Relaxed structures: RhCo

Films of RhCo with (10-10) faces were cut to different thicknesses. Each has the bulk's composition, and bare surfaces. The in-plane lattice was held at the bulk's, and all atoms relaxed.

The (10-10) surface of RhCo (P63/mmc), 4.6 Å film, spin-polarized, relaxed in PBE (VASP):
8
Lattice="2.6575 0 0 0 8.4075 0 0 0 16.8357" pbc="T T F"
Rh 0 2.102 6.658
Co 1.329 0.057 7.425
Co 1.329 4.147 7.425
Rh 0 6.306 7.815
Rh 1.329 2.102 9.021
Co 0 4.26 9.411
Co 0 8.351 9.411
Rh 1.329 6.306 10.177

The (10-10) surface of RhCo (P63/mmc), 6.9 Å film, spin-polarized, relaxed in PBE (VASP):
12
Lattice="2.6575 0 0 0 8.4075 0 0 0 19.1372" pbc="T T F"
Rh 0 2.102 6.63
Co 1.329 0.049 7.469
Co 1.329 4.155 7.469
Rh 0 6.306 7.883
Rh 1.329 2.102 8.934
Co 0 0 9.569
Co 0 4.204 9.569
Rh 1.329 6.306 10.203
Rh 0 2.102 11.254
Co 1.329 4.252 11.668
Co 1.329 8.359 11.668
Rh 0 6.306 12.508

The (10-10) surface of RhCo (P63/mmc), 9.2 Å film, spin-polarized, relaxed in PBE (VASP):
16
Lattice="2.6575 0 0 0 8.4075 0 0 0 21.4386" pbc="T T F"
Rh 0 2.102 6.594
Co 1.329 0.045 7.484
Co 1.329 4.159 7.484
Rh 0 6.306 7.907
Rh 1.329 2.102 8.912
Co 0 4.211 9.58
Co 0 8.4 9.58
Rh 1.329 6.306 10.254
Rh 0 2.102 11.184
Co 1.329 0.007 11.859
Co 1.329 4.196 11.859
Rh 0 6.306 12.527
Rh 1.329 2.102 13.532
Co 0 4.249 13.954
Co 0 8.363 13.954
Rh 1.329 6.306 14.844
